Relaxed structures: SrZn3Ga2

One point defect at a time was put into SrZn3Ga2: Zn-on-Ga antisite; O interstitial. The perfect cell has 36 atoms. Its lattice was held, and the atoms relaxed.

A neutral Zn-on-Ga antisite in SrZn3Ga2 (P6/mmm), 36-atom cell, relaxed in r2SCAN:
{"group": "R32", "cell": {"a": 9.829, "c": 24.777}, "sites": [["Ga", "3b", 0, 0, 0.5], ["Ga", "6c", 0, 0, 0.1679], ["Ga", "6c", 0, 0, 0.3338], ["Ga", "9d", 0, 0.3278, 0], ["Ga", "9e", 0, 0.3357, 0.5], ["Sr", "9d", 0, 0.6651, 0], ["Sr", "9e", 0, 0.6676, 0.5], ["Zn", "3a", 0, 0, 0], ["Zn", "18f", 0, 0.1634, 0.0833], ["Zn", "18f", 0.0007, 0.1679, 0.5832], ["Zn", "18f", 0.0007, 0.1679, 0.7493]]}

A neutral Zn-on-Ga antisite in SrZn3Ga2 (P6/mmm), 36-atom cell, relaxed in PBEsol:
{"group": "R32", "cell": {"a": 9.715, "c": 24.808}, "sites": [["Ga", "3b", 0, 0, 0.5], ["Ga", "6c", 0, 0, 0.1677], ["Ga", "6c", 0, 0, 0.3338], ["Ga", "9d", 0, 0.3286, 0], ["Ga", "9e", 0, 0.3359, 0.5], ["Sr", "9d", 0, 0.6654, 0], ["Sr", "9e", 0, 0.6677, 0.5], ["Zn", "3a", 0, 0, 0], ["Zn", "18f", 0.0003, 0.1638, 0.0831], ["Zn", "18f", 0.0007, 0.1677, 0.7494], ["Zn", "18f", 0.001, 0.168, 0.5832]]}

A neutral O interstitial in SrZn3Ga2 (P6/mmm), 36-atom cell, relaxed in r2SCAN:
{"group": "C2", "cell": {"a": 17.024, "b": 9.829, "c": 10.021, "beta": 124.49}, "sites": [["Ga", "4c", 0.0833, 0.0828, 0.2499], ["Ga", "4c", 0.0836, 0.9199, 0.7522], ["Ga", "4c", 0.0847, 0.5877, 0.745], ["Ga", "4c", 0.0878, 0.4014, 0.2615], ["Ga", "4c", 0.246, 0.0843, 0.7481], ["Ga", "4c", 0.2482, 0.9199, 0.2486], ["O", "2a", 0, 0.6223, 0], ["Sr", "4c", 0.0806, 0.7459, 0.2409], ["Sr", "4c", 0.0818, 0.2551, 0.7479], ["Sr", "4c", 0.2493, 0.7527, 0.7452], ["Zn", "2a", 0, 0.2567, 0], ["Zn", "2b", 0, 0.7557, 0.5], ["Zn", "4c", 0.0819, 0.0016, 0.4994], ["Zn", "4c", 0.0834, 0.0074, 0.9998], ["Zn", "4c", 0.0841, 0.504, 0.4984], ["Zn", "4c", 0.0883, 0.4907, 0.999], ["Zn", "4c", 0.1683, 0.2459, 0.5068], ["Zn", "4c", 0.1826, 0.7587, 0.9999], ["Zn", "4c", 0.2492, 0.5025, 0.4987], ["Zn", "4c", 0.2493, 0.5091, 0.9988]]}

A neutral O interstitial in SrZn3Ga2 (P6/mmm), 36-atom cell, relaxed in PBEsol:
{"group": "C2", "cell": {"a": 16.827, "b": 9.715, "c": 9.992, "beta": 124.15}, "sites": [["Ga", "4c", 0.0832, 0.0828, 0.2498], ["Ga", "4c", 0.0835, 0.9195, 0.7518], ["Ga", "4c", 0.0847, 0.5869, 0.7459], ["Ga", "4c", 0.0868, 0.4044, 0.2592], ["Ga", "4c", 0.2463, 0.0847, 0.748], ["Ga", "4c", 0.2486, 0.9196, 0.2487], ["O", "2a", 0, 0.6246, 0], ["Sr", "4c", 0.0806, 0.7461, 0.2412], ["Sr", "4c", 0.0817, 0.2547, 0.7479], ["Sr", "4c", 0.2493, 0.7528, 0.7451], ["Zn", "2a", 0, 0.2556, 0], ["Zn", "2b", 0, 0.7547, 0.5], ["Zn", "4c", 0.0819, 0.0023, 0.4994], ["Zn", "4c", 0.0838, 0.503, 0.4989], ["Zn", "4c", 0.084, 0.0081, 0.9998], ["Zn", "4c", 0.0891, 0.4894, 0.9993], ["Zn", "4c", 0.1677, 0.2472, 0.5056], ["Zn", "4c", 0.1821, 0.7577, 0.9998], ["Zn", "4c", 0.2496, 0.5019, 0.4993], ["Zn", "4c", 0.2499, 0.5086, 0.9993]]}
